Relaxed structures: Zr5Ge3

One point defect at a time was put into Zr5Ge3: Zr vacancy (site 1 of 3); H interstitial. The perfect cell has 32 atoms. Its lattice was held, and the atoms relaxed.

Zr5Ge3 (Fmmm), relaxed in r2SCAN+SOC:
{"group": "Fmmm", "cell": {"a": 10.042, "b": 10.042, "c": 12.542}, "sites": [["Ge", "8f", 0.25, 0.25, 0.25], ["Ge", "8g", 0.1355, 0, 0], ["Ge", "8h", 0, 0.1354, 0.5], ["Zr", "8e", 0.25, 0.25, 0], ["Zr", "16m", 0, 0.1615, 0.1503], ["Zr", "16n", 0.1612, 0, 0.3495]]}

A neutral Zr vacancy (site 1 of 3) in Zr5Ge3 (Fmmm), 32-atom cell, relaxed in r2SCAN:
{"group": "C2/m", "cell": {"a": 10.043, "b": 12.542, "c": 10.043, "beta": 90.0}, "sites": [["Ge", "4g", 0, 0.2632, 0], ["Ge", "4h", 0, 0.249, 0.5], ["Ge", "4i", 0.1161, 0.5, 0.7508], ["Ge", "4i", 0.118, 0, 0.2517], ["Ge", "4i", 0.2486, 0.5, 0.1188], ["Ge", "4i", 0.2494, 0, 0.615], ["Zr", "2b", 0, 0.5, 0], ["Zr", "2c", 0, 0, 0.5], ["Zr", "2d", 0, 0.5, 0.5], ["Zr", "8j", 0.0835, 0.1475, 0.758], ["Zr", "8j", 0.0874, 0.3501, 0.2515], ["Zr", "8j", 0.2406, 0.1479, 0.0837], ["Zr", "8j", 0.2496, 0.3499, 0.5881]]}

A neutral Zr vacancy (site 1 of 3) in Zr5Ge3 (Fmmm), 32-atom cell, relaxed in PBEsol:
{"group": "C2/m", "cell": {"a": 9.961, "b": 12.372, "c": 9.961, "beta": 90.0}, "sites": [["Ge", "4g", 0, 0.2623, 0], ["Ge", "4h", 0, 0.2492, 0.5], ["Ge", "4i", 0.1163, 0.5, 0.751], ["Ge", "4i", 0.1175, 0, 0.2506], ["Ge", "4i", 0.2492, 0, 0.6155], ["Ge", "4i", 0.2497, 0.5, 0.1184], ["Zr", "2b", 0, 0.5, 0], ["Zr", "2c", 0, 0, 0.5], ["Zr", "2d", 0, 0.5, 0.5], ["Zr", "8j", 0.0835, 0.1485, 0.7569], ["Zr", "8j", 0.0875, 0.3497, 0.2509], ["Zr", "8j", 0.2417, 0.1487, 0.0837], ["Zr", "8j", 0.2499, 0.3496, 0.5877]]}

A neutral Zr vacancy (site 1 of 3) in Zr5Ge3 (Fmmm), 32-atom cell, relaxed in r2SCAN+SOC:
{"group": "C2/m", "cell": {"a": 10.042, "b": 12.542, "c": 10.042, "beta": 90.0}, "sites": [["Ge", "4g", 0, 0.2633, 0], ["Ge", "4h", 0, 0.2489, 0.5], ["Ge", "4i", 0.1161, 0.5, 0.7508], ["Ge", "4i", 0.118, 0, 0.2519], ["Ge", "4i", 0.2486, 0.5, 0.1189], ["Ge", "4i", 0.2494, 0, 0.615], ["Zr", "2b", 0, 0.5, 0], ["Zr", "2c", 0, 0, 0.5], ["Zr", "2d", 0, 0.5, 0.5], ["Zr", "8j", 0.0835, 0.1475, 0.7581], ["Zr", "8j", 0.0875, 0.3501, 0.2515], ["Zr", "8j", 0.2404, 0.1479, 0.0837], ["Zr", "8j", 0.2495, 0.3499, 0.5881]]}

A neutral H interstitial in Zr5Ge3 (Fmmm), 32-atom cell, relaxed in r2SCAN:
{"group": "Amm2", "cell": {"a": 10.043, "b": 10.043, "c": 12.542}, "sites": [["Ge", "4c", 0.1355, 0, 0.7533], ["Ge", "4c", 0.3657, 0, 0.2511], ["Ge", "4d", 0, 0.1341, 0.2548], ["Ge", "4e", 0.5, 0.1357, 0.7538], ["Ge", "8f", 0.2494, 0.2495, 0.5032], ["H", "2a", 0, 0, 0.5035], ["Zr", "4c", 0.1604, 0, 0.1025], ["Zr", "4c", 0.1644, 0, 0.4023], ["Zr", "4c", 0.3381, 0, 0.9038], ["Zr", "4c", 0.3396, 0, 0.6032], ["Zr", "4d", 0, 0.161, 0.9035], ["Zr", "4d", 0, 0.1642, 0.6048], ["Zr", "4e", 0.5, 0.1601, 0.4037], ["Zr", "4e", 0.5, 0.1625, 0.1022], ["Zr", "8f", 0.2499, 0.2497, 0.2533]]}

A neutral H interstitial in Zr5Ge3 (Fmmm), 32-atom cell, relaxed in PBEsol:
{"group": "Amm2", "cell": {"a": 9.961, "b": 9.961, "c": 12.372}, "sites": [["Ge", "4c", 0.1351, 0, 0.7537], ["Ge", "4c", 0.3662, 0, 0.251], ["Ge", "4d", 0, 0.1338, 0.2546], ["Ge", "4e", 0.5, 0.1352, 0.7536], ["Ge", "8f", 0.2494, 0.2494, 0.5033], ["H", "2a", 0, 0, 0.5033], ["Zr", "4c", 0.1609, 0, 0.1021], ["Zr", "4c", 0.1648, 0, 0.4024], ["Zr", "4c", 0.3379, 0, 0.9043], ["Zr", "4c", 0.3388, 0, 0.6029], ["Zr", "4d", 0, 0.1617, 0.9039], ["Zr", "4d", 0, 0.1642, 0.6046], ["Zr", "4e", 0.5, 0.1606, 0.4041], ["Zr", "4e", 0.5, 0.1628, 0.1017], ["Zr", "8f", 0.25, 0.2498, 0.2533]]}

A neutral H interstitial in Zr5Ge3 (Fmmm), 32-atom cell, relaxed in r2SCAN+SOC:
{"group": "Amm2", "cell": {"a": 10.042, "b": 10.042, "c": 12.542}, "sites": [["Ge", "4c", 0.1356, 0, 0.7532], ["Ge", "4c", 0.3657, 0, 0.2511], ["Ge", "4d", 0, 0.1342, 0.2548], ["Ge", "4e", 0.5, 0.1357, 0.7538], ["Ge", "8f", 0.2494, 0.2495, 0.5033], ["H", "2a", 0, 0, 0.5035], ["Zr", "4c", 0.1603, 0, 0.1025], ["Zr", "4c", 0.1644, 0, 0.4023], ["Zr", "4c", 0.3381, 0, 0.9038], ["Zr", "4c", 0.3397, 0, 0.6032], ["Zr", "4d", 0, 0.1609, 0.9035], ["Zr", "4d", 0, 0.1642, 0.6048], ["Zr", "4e", 0.5, 0.1601, 0.4037], ["Zr", "4e", 0.5, 0.1625, 0.1023], ["Zr", "8f", 0.2499, 0.2497, 0.2533]]}
